Relaxed structures: V7Ge

In V7Ge, every V atom was replaced by Cr, Nb, Ta or W. Each began in the structure of V7Ge, and the atoms and the lattice relaxed within its symmetry.

V7Ge (I4/mmm), relaxed in PBEsol (Quantum ESPRESSO):
{"group": "I4/mmm", "cell": {"a": 4.192, "c": 11.887}, "sites": [["Ge", "2b", 0, 0, 0.5], ["V", "2a", 0, 0, 0], ["V", "4e", 0, 0, 0.249], ["V", "8g", 0, 0.5, 0.1302]]}

Nb7Ge (I4/mmm), relaxed in PBEsol (Quantum ESPRESSO):
{"group": "I4/mmm", "cell": {"a": 4.611, "c": 12.921}, "sites": [["Ge", "2b", 0, 0, 0.5], ["Nb", "2a", 0, 0, 0], ["Nb", "4e", 0, 0, 0.25], ["Nb", "8g", 0, 0.5, 0.1266]]}

W7Ge (I4/mmm), relaxed in r2SCAN (VASP):
{"group": "I4/mmm", "cell": {"a": 4.472, "c": 12.589}, "sites": [["Ge", "2b", 0, 0, 0.5], ["W", "2a", 0, 0, 0], ["W", "4e", 0, 0, 0.2522], ["W", "8g", 0, 0.5, 0.1265]]}

W7Ge (I4/mmm), held on the lattice of V7Ge, relaxed in PBEsol (Quantum ESPRESSO):
{"group": "I4/mmm", "cell": {"a": 4.192, "c": 11.887}, "sites": [["Ge", "2b", 0, 0, 0.5], ["W", "2a", 0, 0, 0], ["W", "4e", 0, 0, 0.251], ["W", "8g", 0, 0.5, 0.125]]}
